Relaxed structures: LiGaTe2

In LiGaTe2, every Ga atom was replaced by Al or In. Each began in the structure of LiGaTe2, and the atoms and the lattice relaxed within its symmetry.

LiGaTe2 (I-42d), relaxed in PBE+D3 (SIESTA):
{"group": "I-42d", "cell": {"a": 6.311, "c": 12.04}, "sites": [["Ga", "4a", 0, 0, 0], ["Li", "4b", 0, 0, 0.5], ["Te", "8d", 0.2424, 0.75, 0.125]]}

LiInTe2 (I-42d), relaxed in PBE+D3 (SIESTA):
{"group": "I-42d", "cell": {"a": 6.408, "c": 12.815}, "sites": [["In", "4a", 0, 0, 0], ["Li", "4b", 0, 0, 0.5], ["Te", "8d", 0.2355, 0.75, 0.625]]}

LiInTe2 (I-42d), held on the lattice of LiGaTe2, relaxed in PBE (VASP):
{"group": "I-42d", "cell": {"a": 6.401, "c": 12.009}, "sites": [["In", "4a", 0, 0, 0], ["Li", "4b", 0, 0, 0.5], ["Te", "8d", 0.2324, 0.75, 0.625]]}
